AgAuAl2 (P-1)

AgAuAl2 was derived from AuAl (P21/m) by making a 2 + 2 superlattice of Au and Ag (010) planes.

Our DFT code relaxed the cell in r2SCAN, with our DFT code's soft PAW datasets, plane waves to 500 eV, Gaussian smearing of 0.1 eV. A copy was also relaxed with PBEsol (our DFT code) and the machine-learned potential MACE-MPA-0.

Computing times, on virtual CPUs of a shared AMD EPYC server
Method | k-points | One run
r2SCAN (our DFT code) | 5×5×5 | 89 s on 2 CPUs
r2SCAN (VASP) | 5×5×5 | not given
PBEsol (our DFT code) | 5×5×5 | 92 s on 1 CPU
r2SCAN-L (VASP) | 5×5×5 | not given
HSE06 (our DFT code) | 5×5×5 | 84 s on 8 CPUs
MACE-MPA-0 | n/a | under 1 s on 1 CPU
One run is the wall time to compute the 16-atom cell from scratch, at fixed geometry with those k-points, plus any analysis of its bands, orbitals and charges, which differs between methods.

The density of states is a broadened average over interpolated bands, and can be 20% or more from the value at the Fermi level itself.

The crystal is triclinic (P-1). Its primitive cell in extended XYZ format, in Å:
16
Lattice="0.3931 -6.5618 0.0016 -6.5438 0.0442 -0.0004 -0.0005 0.0017 -6.3097" pbc="T T T"
Al -1.95 -2.722 -5.536
Al -1.927 -2.79 -2.348
Al -4.201 -3.793 -3.927
Al -4.224 -3.726 -0.805
Al -5.393 -0.187 -5.527
Al -5.343 -0.117 -2.358
Al -0.758 -6.328 -3.936
Al -0.808 -6.399 -0.796
Ag -2.731 -5.313 -5.531
Ag -3.42 -1.202 -3.932
Ag 0.174 -4.463 -5.544
Ag -6.325 -2.052 -3.919
Au -2.719 -5.288 -2.361
Au -3.432 -1.229 -0.792
Au 0.235 -4.509 -2.345
Au -6.386 -2.007 -0.809

Property | r2SCAN | PBEsol | MACE-MPA-0
Formation energy (eV/atom) | −0.213 | −0.261 | −0.222
Volume per atom (Å³) | 16.93 | 16.67 | 17.31
Bulk modulus (GPa) | n/a | n/a | 91
Density of states within 0.4 eV of E_F (states/eV per atom) | 0.20 | 0.22 | n/a

It has no band gap in r2SCAN. It has none in HSE06 either. The force field EAM has no result, as it relaxes the crystal to another structure.

At 0 K, MACE-MPA-0 finds no imaginary vibration at the zone centre.